Relaxed structures: RuSi

Shear strain was applied to RuSi between [110] and [001]. The strain is the decrease of the right angle between them, in hundredths of a radian. Only the atoms relaxed in the strained cells.

RuSi (Pm-3m), relaxed in AM05 (VASP):
{"group": "Pm-3m", "cell": {"a": 2.905}, "sites": [["Ru", "1a", 0, 0, 0], ["Si", "1b", 0.5, 0.5, 0.5]]}

RuSi (Pm-3m), +1.12% shear strain between [110] and [001], relaxed in r2SCAN (our DFT code):
{"group": "C2/m", "cell": {"a": 4.12, "b": 4.12, "c": 2.913, "beta": 90.64}, "sites": [["Ru", "2a", 0, 0, 0], ["Si", "2d", 0, 0.5, 0.5]]}

RuSi (Pm-3m), +1.12% shear strain between [110] and [001], relaxed in PBEsol (our DFT code):
{"group": "C2/m", "cell": {"a": 4.115, "b": 4.115, "c": 2.91, "beta": 90.64}, "sites": [["Ru", "2a", 0, 0, 0], ["Si", "2d", 0, 0.5, 0.5]]}

RuSi (Pm-3m), +1.12% shear strain between [110] and [001], relaxed in AM05 (VASP):
{"group": "C2/m", "cell": {"a": 4.108, "b": 4.108, "c": 2.905, "beta": 90.64}, "sites": [["Ru", "2a", 0, 0, 0], ["Si", "2d", 0, 0.5, 0.5]]}

RuSi (Pm-3m), +1.12% shear strain between [110] and [001], relaxed in TM (VASP):
{"group": "C2/m", "cell": {"a": 4.119, "b": 4.119, "c": 2.913, "beta": 90.64}, "sites": [["Ru", "2a", 0, 0, 0], ["Si", "2d", 0, 0.5, 0.5]]}

RuSi (Pm-3m), +1.12% shear strain between [110] and [001], relaxed in SCAN (VASP):
{"group": "C2/m", "cell": {"a": 4.099, "b": 4.099, "c": 2.899, "beta": 90.64}, "sites": [["Ru", "2a", 0, 0, 0], ["Si", "2d", 0, 0.5, 0.5]]}

RuSi (Pm-3m), +1.12% shear strain between [110] and [001], relaxed in HSE06 (our DFT code):
{"group": "C2/m", "cell": {"a": 4.103, "b": 4.103, "c": 2.901, "beta": 90.64}, "sites": [["Ru", "2a", 0, 0, 0], ["Si", "2d", 0, 0.5, 0.5]]}

RuSi (Pm-3m), +1.12% shear strain between [110] and [001], relaxed in HISS (our DFT code):
{"group": "C2/m", "cell": {"a": 4.083, "b": 4.083, "c": 2.887, "beta": 90.64}, "sites": [["Ru", "2a", 0, 0, 0], ["Si", "2d", 0, 0.5, 0.5]]}

RuSi (Pm-3m), +2.25% shear strain between [110] and [001], relaxed in r2SCAN (our DFT code):
{"group": "C2/m", "cell": {"a": 4.12, "b": 4.12, "c": 2.913, "beta": 91.29}, "sites": [["Ru", "2a", 0, 0, 0], ["Si", "2d", 0, 0.5, 0.5]]}

RuSi (Pm-3m), +2.25% shear strain between [110] and [001], relaxed in PBEsol (our DFT code):
{"group": "C2/m", "cell": {"a": 4.115, "b": 4.115, "c": 2.91, "beta": 91.29}, "sites": [["Ru", "2a", 0, 0, 0], ["Si", "2d", 0, 0.5, 0.5]]}

RuSi (Pm-3m), +2.25% shear strain between [110] and [001], relaxed in AM05 (VASP):
{"group": "C2/m", "cell": {"a": 4.108, "b": 4.108, "c": 2.905, "beta": 91.29}, "sites": [["Ru", "2a", 0, 0, 0], ["Si", "2d", 0, 0.5, 0.5]]}

RuSi (Pm-3m), +2.25% shear strain between [110] and [001], relaxed in TM (VASP):
{"group": "C2/m", "cell": {"a": 4.12, "b": 4.119, "c": 2.913, "beta": 91.29}, "sites": [["Ru", "2a", 0, 0, 0], ["Si", "2d", 0, 0.5, 0.5]]}

RuSi (Pm-3m), +2.25% shear strain between [110] and [001], relaxed in SCAN (VASP):
{"group": "C2/m", "cell": {"a": 4.1, "b": 4.099, "c": 2.899, "beta": 91.29}, "sites": [["Ru", "2a", 0, 0, 0], ["Si", "2d", 0, 0.5, 0.5]]}

RuSi (Pm-3m), +2.25% shear strain between [110] and [001], relaxed in HSE06 (our DFT code):
{"group": "C2/m", "cell": {"a": 4.103, "b": 4.103, "c": 2.901, "beta": 91.29}, "sites": [["Ru", "2a", 0, 0, 0], ["Si", "2d", 0, 0.5, 0.5]]}

RuSi (Pm-3m), +2.25% shear strain between [110] and [001], relaxed in HISS (our DFT code):
{"group": "C2/m", "cell": {"a": 4.083, "b": 4.083, "c": 2.887, "beta": 91.29}, "sites": [["Ru", "2a", 0, 0, 0], ["Si", "2d", 0, 0.5, 0.5]]}

RuSi (Pm-3m), +3.38% shear strain between [110] and [001], relaxed in r2SCAN (our DFT code):
{"group": "C2/m", "cell": {"a": 4.12, "b": 4.12, "c": 2.913, "beta": 91.94}, "sites": [["Ru", "2a", 0, 0, 0], ["Si", "2d", 0, 0.5, 0.5]]}

RuSi (Pm-3m), +3.38% shear strain between [110] and [001], relaxed in PBEsol (our DFT code):
{"group": "C2/m", "cell": {"a": 4.115, "b": 4.115, "c": 2.91, "beta": 91.94}, "sites": [["Ru", "2a", 0, 0, 0], ["Si", "2d", 0, 0.5, 0.5]]}

RuSi (Pm-3m), +3.38% shear strain between [110] and [001], relaxed in AM05 (VASP):
{"group": "C2/m", "cell": {"a": 4.109, "b": 4.108, "c": 2.905, "beta": 91.94}, "sites": [["Ru", "2a", 0, 0, 0], ["Si", "2d", 0, 0.5, 0.5]]}

RuSi (Pm-3m), +3.38% shear strain between [110] and [001], relaxed in TM (VASP):
{"group": "C2/m", "cell": {"a": 4.12, "b": 4.119, "c": 2.913, "beta": 91.94}, "sites": [["Ru", "2a", 0, 0, 0], ["Si", "2d", 0, 0.5, 0.5]]}

RuSi (Pm-3m), +3.38% shear strain between [110] and [001], relaxed in SCAN (VASP):
{"group": "C2/m", "cell": {"a": 4.1, "b": 4.099, "c": 2.899, "beta": 91.94}, "sites": [["Ru", "2a", 0, 0, 0], ["Si", "2d", 0, 0.5, 0.5]]}

RuSi (Pm-3m), +3.38% shear strain between [110] and [001], relaxed in HSE06 (our DFT code):
{"group": "C2/m", "cell": {"a": 4.104, "b": 4.103, "c": 2.902, "beta": 91.94}, "sites": [["Ru", "2a", 0, 0, 0], ["Si", "2d", 0, 0.5, 0.5]]}

RuSi (Pm-3m), +3.38% shear strain between [110] and [001], relaxed in HISS (our DFT code):
{"group": "C2/m", "cell": {"a": 4.084, "b": 4.083, "c": 2.888, "beta": 91.94}, "sites": [["Ru", "2a", 0, 0, 0], ["Si", "2d", 0, 0.5, 0.5]]}
